Relaxed structures: Hf2ZrSe3Te3

In Hf2ZrSe3Te3, one Hf atom in 8 (site 2 of 2) was replaced by Ti, Sn or Ta. All runs used one cell of 36 atoms, in which the atoms and the lattice relaxed.

Ti substituting for Hf (site 2 of 2) in Hf2ZrSe3Te3 (P3m1), 1 in 8, relaxed in PBE+D3(BJ):
{"group": "P3m1", "cell": {"a": 7.56, "c": 19.078}, "sites": [["Hf", "1a", 0, 0, 0.3391], ["Hf", "3d", 0.0001, 0.5, 0.3385], ["Hf", "3d", 0.0007, 0.5004, 0.007], ["Se", "1c", "2/3", "1/3", 0.0861], ["Se", "1c", "2/3", "1/3", 0.418], ["Se", "1c", "2/3", "1/3", 0.7554], ["Se", "3d", 0.1614, 0.3228, 0.083], ["Se", "3d", 0.1665, 0.333, 0.7549], ["Se", "3d", 0.1669, 0.3338, 0.4183], ["Te", "1b", "1/3", "2/3", 0.2397], ["Te", "1b", "1/3", "2/3", 0.5745], ["Te", "1b", "1/3", "2/3", 0.908], ["Te", "3d", 0.3271, 0.1635, 0.9096], ["Te", "3d", 0.3326, 0.1663, 0.2403], ["Te", "3d", 0.3336, 0.1668, 0.5743], ["Ti", "1a", 0, 0, 0.0042], ["Zr", "1a", 0, 0, 0.6742], ["Zr", "3d", 0.5001, 0.0002, 0.6745]]}

Sn substituting for Hf (site 2 of 2) in Hf2ZrSe3Te3 (P3m1), 1 in 8, relaxed in PBE+D3(BJ):
{"group": "P3m1", "cell": {"a": 7.66, "c": 19.128}, "sites": [["Hf", "1a", 0, 0, 0.3401], ["Hf", "3d", 0.0001, 0.5, 0.3399], ["Hf", "3d", 0.0037, 0.5019, 0.0106], ["Se", "1c", "2/3", "1/3", 0.0871], ["Se", "1c", "2/3", "1/3", 0.418], ["Se", "1c", "2/3", "1/3", 0.7511], ["Se", "3d", 0.1658, 0.3315, 0.0847], ["Se", "3d", 0.1667, 0.3334, 0.418], ["Se", "3d", 0.1669, 0.3338, 0.7522], ["Sn", "1a", 0, 0, 0.9926], ["Te", "1b", "1/3", "2/3", 0.2425], ["Te", "1b", "1/3", "2/3", 0.5741], ["Te", "1b", "1/3", "2/3", 0.9108], ["Te", "3d", 0.3329, 0.1665, 0.5745], ["Te", "3d", 0.3332, 0.1666, 0.2429], ["Te", "3d", 0.3581, 0.1791, 0.9077], ["Zr", "1a", 0, 0, 0.6735], ["Zr", "3d", 0.0006, 0.5003, 0.6729]]}

Ta substituting for Hf (site 2 of 2) in Hf2ZrSe3Te3 (P3m1), 1 in 8, relaxed in PBE+D3(BJ):
{"group": "P3m1", "cell": {"a": 7.541, "c": 19.121}, "sites": [["Hf", "1a", 0, 0, 0.3395], ["Hf", "3d", 0, 0.5, 0.3389], ["Hf", "3d", 0.0006, 0.5003, 0.0065], ["Se", "1c", "2/3", "1/3", 0.086], ["Se", "1c", "2/3", "1/3", 0.4185], ["Se", "1c", "2/3", "1/3", 0.7552], ["Se", "3d", 0.1618, 0.3236, 0.0844], ["Se", "3d", 0.1665, 0.3331, 0.7549], ["Se", "3d", 0.1669, 0.3338, 0.4187], ["Ta", "1a", 0, 0, 0.0026], ["Te", "1b", "1/3", "2/3", 0.2402], ["Te", "1b", "1/3", "2/3", 0.5743], ["Te", "1b", "1/3", "2/3", 0.9078], ["Te", "3d", 0.3302, 0.1651, 0.9081], ["Te", "3d", 0.3327, 0.1663, 0.2407], ["Te", "3d", 0.3335, 0.1668, 0.5741], ["Zr", "1a", 0, 0, 0.674], ["Zr", "3d", 0.5, 0.0001, 0.6742]]}
